Relaxed structures from a DFT study of 3C-SiC (F-43m) with Te on 3.12% of the Si sites (1.5×10²¹ cm⁻³); periodic array of neutral dopants, at the undoped r2SCAN lattice

They can include metastable forms, forms that only their symmetry keeps from distorting, and reference structures, such as a clean host or a free molecule. Many lattices were held, and may come from another functional.

A doped cell (32 C, 31 Si and 1 Te atoms, net moment 0.7 μB), relaxed in r2SCAN on the undoped crystal's lattice:
64
Lattice="8.7134 0 0 0 8.7134 0 0 0 8.7134" pbc="T T T"
Si 6.517 2.196 0.021
Si 4.365 4.348 0
Si 2.21 6.503 0.007
Te 0.111 8.603 0.111
C 5.438 1.093 1.092
C 3.288 3.286 1.097
C 7.62 3.275 1.092
C 1.082 5.443 1.082
C 5.428 5.425 1.097
C 3.27 7.631 1.082
C 1.201 1.264 1.201
C 7.45 7.512 1.201
Si 6.47 0.015 2.224
Si 4.358 2.187 2.188
Si 8.699 2.243 2.224
Si 2.18 4.36 2.18
Si 6.526 4.355 2.188
Si 0.007 6.503 2.21
Si 4.353 6.533 2.18
Si 2.21 8.706 2.21
C 3.284 1.093 3.284
C 7.623 1.09 3.264
C 1.097 3.286 3.288
C 5.447 3.266 3.275
C 3.266 5.447 3.266
C 7.62 5.429 3.284
C 1.082 7.631 3.27
C 5.428 7.617 3.288
Si 4.365 0 4.365
Si 8.712 0.001 4.358
Si 2.188 2.187 4.358
Si 6.533 2.18 4.363
Si 0 4.348 4.365
Si 4.356 4.357 4.356
Si 2.18 6.533 4.353
Si 6.526 6.526 4.358
C 1.092 1.093 5.438
C 3.275 3.266 5.447
C 1.097 5.425 5.428
C 5.447 5.438 5.447
C 3.288 7.617 5.428
C 7.62 7.621 5.438
C 5.45 1.089 5.45
C 7.624 3.263 5.45
Si 2.224 0.015 6.47
Si 0.021 2.196 6.517
Si 4.363 2.18 6.533
Si 2.188 4.355 6.526
Si 6.533 4.35 6.533
Si 4.358 6.526 6.526
Si 8.699 6.489 6.47
Si 6.517 8.693 6.517
C 1.201 7.512 7.45
C 3.264 1.09 7.623
C 7.591 1.123 7.591
C 1.092 3.275 7.62
C 5.45 3.263 7.624
C 3.284 5.429 7.62
C 7.623 5.45 7.623
C 5.438 7.621 7.62
Si 4.358 0.001 8.712
Si 2.224 2.243 8.699
Si 8.712 4.355 8.712
Si 6.47 6.489 8.699

A doped cell (32 C, 31 Si and 1 Te atoms), relaxed in r2SCAN on the undoped crystal's lattice:
64
Lattice="8.7134 0 0 0 8.7134 0 0 0 8.7134" pbc="T T T"
Si 6.487 2.225 0.016
Si 2.222 6.491 0.016
C 5.442 1.091 1.087
C 3.277 3.28 1.093
C 7.622 3.271 1.087
C 1.087 5.445 1.087
C 5.432 5.436 1.093
C 3.268 7.625 1.087
C 1.183 1.187 1.184
C 7.526 7.529 1.184
Si 6.487 0.019 2.222
Si 4.356 2.186 2.183
Si 8.693 2.225 2.222
Si 2.183 4.359 2.183
Si 6.526 4.357 2.183
Si 0.016 6.491 2.222
Si 4.354 6.53 2.183
Si 2.222 8.696 2.222
C 3.277 1.096 3.277
C 7.622 1.09 3.268
C 1.093 3.28 3.277
C 5.443 3.27 3.267
C 3.266 5.446 3.266
C 7.616 5.436 3.277
C 1.087 7.625 3.268
C 5.432 7.62 3.277
Si 4.354 0.001 4.355
Si 8.711 0.001 4.355
Si 2.183 2.186 4.356
Si 6.527 2.186 4.354
Si 4.354 4.358 4.355
Si 8.711 4.358 4.355
Si 2.183 6.53 4.354
Si 6.527 6.53 4.356
C 1.087 1.091 5.442
C 5.433 1.096 5.433
C 3.266 3.27 5.443
C 7.616 3.28 5.433
C 1.093 5.436 5.433
C 5.443 5.446 5.443
C 3.277 7.62 5.433
C 7.622 7.625 5.442
Si 2.222 0.019 6.488
Si 0.016 2.225 6.488
Si 4.353 2.186 6.527
Si 2.183 4.357 6.527
Si 6.527 4.359 6.527
Si 4.356 6.53 6.527
Si 8.693 6.491 6.488
Si 6.487 8.696 6.488
C 7.526 1.187 7.526
C 1.183 7.529 7.526
C 3.267 1.09 7.622
C 1.087 3.271 7.622
C 5.432 3.28 7.617
C 3.277 5.436 7.616
C 7.622 5.445 7.622
C 5.442 7.625 7.622
Si 4.355 0.001 8.711
Te 8.711 0.001 8.712
Si 2.222 2.225 8.693
Si 4.354 4.358 8.711
Si 8.711 4.358 8.711
Si 6.487 6.491 8.693
